Crystal record: CaFe2Nb2O9 (Cmc21)

The starting structure is that of SrBi2Nb2O9 (Cmc21), with Bi replaced by Fe, and Sr replaced by Ca.

Method
VASP relaxed the atoms and the lattice in PBE+U, with PBE PAW potentials (O, Ca_pv, Fe_pv, Nb_pv), a 520 eV cutoff, Gaussian smearing of 0.05 eV, U = 5.3 eV on Fe d and 4×4×4 k-points along the computed cell's own vectors. r2SCAN was run once at that geometry, with no U, from the same starting spins. The spins are collinear and spin–orbit coupling is left out, so no moment has an orbital part. An atom's moment is the part within a sphere round it, so the atoms' moments needn't add up to the cell's. In a test, such moments on V to Ni lay typically 0.2 to 0.4 μB from measured ordered moments. In a test, a search of spin orders like the one below ended with antiparallel spins for three in four known antiferromagnets, and with parallel ones for seven in eight ferromagnets.

Computing times, on virtual CPUs of a shared Intel Xeon server
Method | k-points | Work | Runs | Total CPU time
PBE+U (VASP) | 4×4×4 | 1 cell of 28 atoms, relaxed | 7 | 6.1 h
r2SCAN (VASP) | 4×4×4 | 1 cell of 28 atoms, fixed geometry | 1 | 2.1 h
A total includes any relaxation, mostly from another method's geometry, and further runs for band edges, spin states, other properties or references, whose cells and meshes can differ.

The atoms moved far, or the cell changed much in shape, as it relaxed. So its bonds may not be those of the starting structure. The PBE+U formation energy is against the pure elements, each relaxed by the same method but with no U on Fe. It includes the fitted corrections of Wang et al. (2021) that the Materials Project uses: −0.687 eV for each O and −2.256 eV for each Fe. In a test on known compounds, such values lay typically 0.05 eV per atom from measured enthalpies, and over 0.18 in one case of ten. It doesn't show whether the crystal is stable against other compounds.

Structure
The crystal is orthorhombic (Cmc21). Its 28-atom cell in JSON:
{"lattice_angstrom": [[0.0, 5.5271, 0.0], [0.0, 0.0, 5.5018], [12.1112, -2.7635, 0.0]], "species": ["O", "O", "O", "O", "O", "O", "O", "O", "O", "O", "O", "O", "O", "O", "O", "O", "O", "O", "Ca", "Ca", "Fe", "Fe", "Fe", "Fe", "Nb", "Nb", "Nb", "Nb"], "fractional": [[0.4005, 0.7014, 0.879], [0.5995, 0.2014, 0.121], [0.4785, 0.2014, 0.879], [0.5215, 0.7014, 0.121], [0.8585, 0.6236, 0.8144], [0.1415, 0.1236, 0.1856], [0.9559, 0.1236, 0.8144], [0.0441, 0.6236, 0.1856], [0.579, 0.8168, 0.4868], [0.421, 0.3168, 0.5132], [0.1619, 0.3961, 0.0], [0.8381, 0.8961, 0.0], [0.2264, 0.425, 0.6837], [0.7736, 0.925, 0.3163], [0.4573, 0.925, 0.6837], [0.5427, 0.425, 0.3163], [0.0922, 0.8168, 0.5132], [0.9078, 0.3168, 0.4868], [0.2565, 0.9753, 0.0], [0.7435, 0.4753, 0.0], [0.1876, 0.1473, 0.5761], [0.8124, 0.6473, 0.4239], [0.3885, 0.6473, 0.5761], [0.6115, 0.1473, 0.4239], [0.6683, 0.9471, 0.8301], [0.1618, 0.4471, 0.8301], [0.8382, 0.9471, 0.1699], [0.3317, 0.4471, 0.1699]]}

Spin moments in μB, in the same order of atoms:
PBE+U: 0.00 0.00 0.00 0.00 0.01 −0.01 0.01 −0.01 −0.12 0.12 0.00 0.00 0.10 −0.10 0.10 −0.10 0.12 −0.12 0.00 0.00 4.22 −4.22 4.22 −4.22 0.03 0.03 −0.03 −0.03
r2SCAN: 0.00 0.00 0.00 0.00 0.01 −0.01 0.01 −0.01 −0.15 0.15 0.00 0.00 0.14 −0.14 0.14 −0.14 0.15 −0.15 0.00 0.00 3.99 −3.99 3.99 −3.99 0.03 0.03 −0.03 −0.03

Results
Net spin moment of the 28-atom cell: PBE+U gives 0.00 μB, r2SCAN gives 0.00 μB
Formation energy: PBE+U gives −2.617 eV/atom
Volume: PBE+U gives 13.15 Å³ per atom

In PBE+U the state given has antiparallel spins that cancel, and a gap at the computed k-points. Its spins started with sizes of 5 μB on Fe. The crystal was first relaxed from a start with parallel spins, and two other patterns of signs were then tried at that geometry. The lower lay 142 meV per atom of Fe below the first state, so it was relaxed in its turn and is the one given. The first had parallel spins, with a net moment of 20.00 μB for this cell. An order that wasn't tried may lie lower. The relaxation kept the symmetry of the atoms and their starting spins. Any distortions of under 0.02 Å were then averaged out.